Relaxed structures: NaBF4

In NaBF4, every Na atom was replaced by Li or Ag. Each began in the structure of NaBF4, and the atoms and the lattice relaxed within its symmetry.

NaBF4 (Cmcm), relaxed in r2SCAN+D3(BJ)-ATM (our DFT code):
{"group": "Cmcm", "cell": {"a": 6.736, "b": 6.048, "c": 6.738}, "sites": [["B", "4c", 0, 0.3503, 0.75], ["F", "8f", 0, 0.2142, 0.5817], ["F", "8g", 0.1687, 0.4852, 0.75], ["Na", "4c", 0, 0.1467, 0.25]]}

NaBF4 (Cmcm), relaxed in LDA (SIESTA):
{"group": "Cmcm", "cell": {"a": 6.561, "b": 5.844, "c": 6.61}, "sites": [["B", "4c", 0, 0.3565, 0.75], ["F", "8f", 0, 0.2155, 0.5784], ["F", "8g", 0.1735, 0.4969, 0.75], ["Na", "4c", 0, 0.1441, 0.25]]}

LiBF4 (Cmcm), relaxed in HSE06 (our DFT code):
{"group": "Cmcm", "cell": {"a": 6.195, "b": 7.215, "c": 6.011}, "sites": [["B", "4c", 0, 0.3035, 0.75], ["F", "8f", 0, 0.1858, 0.5631], ["F", "8g", 0.1833, 0.4135, 0.75], ["Li", "4c", 0, 0.0902, 0.25]]}

LiBF4 (Cmcm), relaxed in r2SCAN (our DFT code):
{"group": "Cmcm", "cell": {"a": 6.184, "b": 6.783, "c": 5.876}, "sites": [["B", "4c", 0, 0.3235, 0.75], ["F", "8f", 0, 0.1978, 0.558], ["F", "8g", 0.184, 0.4404, 0.75], ["Li", "4c", 0, 0.0857, 0.25]]}

LiBF4 (Cmcm), relaxed in r2SCAN+D3(BJ)-ATM (our DFT code):
{"group": "Cmcm", "cell": {"a": 6.168, "b": 6.697, "c": 5.842}, "sites": [["B", "4c", 0, 0.3274, 0.75], ["F", "8f", 0, 0.2002, 0.5569], ["F", "8g", 0.1844, 0.4457, 0.75], ["Li", "4c", 0, 0.0855, 0.25]]}

LiBF4 (Cmcm), relaxed in LDA (SIESTA) (doubtful: it relaxed to a cell whose proportions differ from the given one's by over 8%):
{"group": "Cmcm", "cell": {"a": 6.064, "b": 6.265, "c": 5.743}, "sites": [["B", "4c", 0, 0.3432, 0.75], ["F", "8f", 0, 0.2078, 0.5532], ["F", "8g", 0.1879, 0.4703, 0.75], ["Li", "4c", 0, 0.0944, 0.25]]}

AgBF4 (Cmcm), relaxed in HSE06 (our DFT code):
{"group": "Cmcm", "cell": {"a": 7.17, "b": 6.548, "c": 7.336}, "sites": [["Ag", "4c", 0, 0.1714, 0.25], ["B", "4c", 0, 0.3298, 0.75], ["F", "8f", 0, 0.2044, 0.5957], ["F", "8g", 0.1582, 0.4549, 0.75]]}

AgBF4 (Cmcm), relaxed in r2SCAN+D3(BJ)-ATM (our DFT code):
{"group": "Cmcm", "cell": {"a": 6.955, "b": 6.347, "c": 7.155}, "sites": [["Ag", "4c", 0, 0.1564, 0.25], ["B", "4c", 0, 0.3463, 0.75], ["F", "8f", 0, 0.2167, 0.5916], ["F", "8g", 0.1631, 0.4763, 0.75]]}

AgBF4 (Cmcm), relaxed in LDA (SIESTA):
{"group": "Cmcm", "cell": {"a": 6.729, "b": 6.165, "c": 6.929}, "sites": [["Ag", "4c", 0, 0.1308, 0.25], ["B", "4c", 0, 0.3725, 0.75], ["F", "8f", 0, 0.2394, 0.5859], ["F", "8g", 0.169, 0.4921, 0.25]]}

AgBF4 (Cmcm), held on the lattice of NaBF4, relaxed in HSE06 (our DFT code):
{"group": "Cmcm", "cell": {"a": 6.882, "b": 6.252, "c": 6.864}, "sites": [["Ag", "4c", 0, 0.1255, 0.25], ["B", "4c", 0, 0.3761, 0.75], ["F", "8f", 0, 0.2451, 0.5861], ["F", "8g", 0.1643, 0.494, 0.25]]}

AgBF4 (Cmcm), held on the lattice of NaBF4, relaxed in r2SCAN (our DFT code):
{"group": "Cmcm", "cell": {"a": 6.772, "b": 6.079, "c": 6.77}, "sites": [["Ag", "4c", 0, 0.1075, 0.25], ["B", "4c", 0, 0.3943, 0.75], ["F", "8f", 0, 0.2606, 0.5828], ["F", "8g", 0.1677, 0.4714, 0.25]]}

AgBF4 (Cmcm), held on the lattice of NaBF4, relaxed in r2SCAN+D3(BJ)-ATM (our DFT code):
{"group": "Cmcm", "cell": {"a": 6.735, "b": 6.045, "c": 6.738}, "sites": [["Ag", "4c", 0, 0.1042, 0.25], ["B", "4c", 0, 0.3979, 0.75], ["F", "8f", 0, 0.2638, 0.5821], ["F", "8g", 0.1686, 0.4672, 0.25]]}

AgBF4 (Cmcm), held on the lattice of NaBF4, relaxed in LDA (SIESTA):
{"group": "Cmcm", "cell": {"a": 6.563, "b": 5.843, "c": 6.612}, "sites": [["Ag", "4c", 0, 0.0889, 0.25], ["B", "4c", 0, 0.4137, 0.75], ["F", "8f", 0, 0.277, 0.5777], ["F", "8g", 0.1736, 0.4456, 0.25]]}
